Relaxed structures: PbI2

Sheets with different numbers of (0001) layers were taken from layered PbI2, stacked as in the bulk. Each sheet stands free in vacuum, and its atoms and in-plane lattice relaxed.

A sheet of PbI2 (P-3m1), 1 layer, relaxed in PBE+D3(BJ) (GPAW):
3
Lattice="4.5454 0 0 -2.2727 3.9364 0 0 0 16.7784" pbc="T T F"
I 2.273 1.312 6.483
Pb 0 0 8.389
I 0 2.624 10.296

A sheet of PbI2 (P-3m1), 2 layers, relaxed in PBE+D3(BJ) (GPAW):
6
Lattice="4.55 0 0 -2.275 3.9404 0 0 0 23.7527" pbc="T T F"
I 2.275 1.313 6.475
Pb 0 0 8.376
I 0 2.627 10.272
I 2.275 1.313 13.481
Pb 0 0 15.376
I 0 2.627 17.278

A sheet of PbI2 (P-3m1), 3 layers, relaxed in PBE+D3(BJ) (GPAW):
9
Lattice="4.5515 0 0 -2.2757 3.9417 0 0 0 30.727" pbc="T T F"
I 2.276 1.314 6.472
Pb 0 0 8.373
I 0 2.628 10.268
I 2.276 1.314 13.472
Pb 0 0 15.363
I 0 2.628 17.254
I 2.276 1.314 20.459
Pb 0 0 22.354
I 0 2.628 24.255
